Crystal record: Nb2VO6 (C2/m)

Nb2VO6 was built from Ta2VO6 (C2/m) by replacing Ta by Nb.

HSE06: hybrid DFT (VASP), gave the structure
r2SCAN: meta-GGA DFT (VASP), relaxed for itself
SevenNet-l3i5: machine-learned potential, relaxed for itself
rSCAN: meta-GGA DFT (VASP), at the HSE06 geometry

Computing times, on virtual CPUs of a shared Intel Xeon server
Method | k-points | One run
HSE06 (VASP) | 4×4×3 | not given
r2SCAN (VASP) | 8×8×5 | not given
rSCAN (VASP) | 8×8×5 | not given
SevenNet-l3i5 | n/a | under 1 s on 1 CPU
PBEsol+DMFT (w2dynamics) | 10×10×10 | 9.8 min on 8 CPUs
One run is the wall time to compute the 9-atom cell from scratch, at fixed geometry with those k-points, plus any analysis of its bands, orbitals and charges, which differs between methods. Semilocal runs correct the energies, forces and stresses of HSE06 (VASP) for a coarse k-mesh, and a single run's time leaves them out. DMFT's k-points and times are for primitive cells, which can have fewer atoms, and one run covers its bands and all the iterations of its loop.

The HSE06 k-mesh is coarse, which can put its gap about 0.05 eV off. The spins were started parallel, and another order may lie lower.

Property | Method and value
Band gap (eV) | HSE06 gives 2.08, r2SCAN gives 0.61, rSCAN gives 0.73
Formation energy (eV/atom) | HSE06 gives −2.766, r2SCAN gives −2.796
Spin moment per atom (μB) | HSE06 gives 0.33, r2SCAN gives 0.33, rSCAN gives 0.33
Volume per atom (Å³) | HSE06 gives 12.50, r2SCAN gives 12.44, SevenNet-l3i5 gives 13.16
Bulk modulus (GPa) | SevenNet-l3i5 gives 100
Harmonic-mean electron mass (m_e) | r2SCAN gives 1.195

PBEsol in the program Quantum ESPRESSO disagrees on the band gap, giving 0.00 eV. Dynamical mean-field theory (PBEsol+DMFT in w2dynamics; U = 5.8 eV and J = 0.64 eV on V d; a static U of 8 eV on O p) describes the paramagnet at 600 K. Such results depend on U and J, and a gap is typically 0.6 eV off. The paramagnet is an insulator, whose states are 89% V d just below the gap and 5% just above. It has a gap of about 2.2 eV and unscreened d moments of up to 3.0 μB.

At 0 K, SevenNet-l3i5 finds no imaginary vibration in a supercell of 72 atoms.

The crystal is monoclinic (C2/m). Its primitive cell in extended XYZ format, in Å:
9
Lattice="4.9297 -1.8597 0.0199 4.9297 1.8597 0.0199 -3.0144 0 6.1227" pbc="T T T"
O -1.93 0 4.312
O 8.775 0 1.851
O 1.687 0 2.678
O 5.158 0 3.485
O 0.743 0 5.513
O 6.102 0 0.649
V 0 0 0
Nb -0.136 0 3.943
Nb 6.981 0 2.22

Nb has 6 O at 1.80 to 2.33 Å; V has 6 O at 2.11 to 2.29 Å.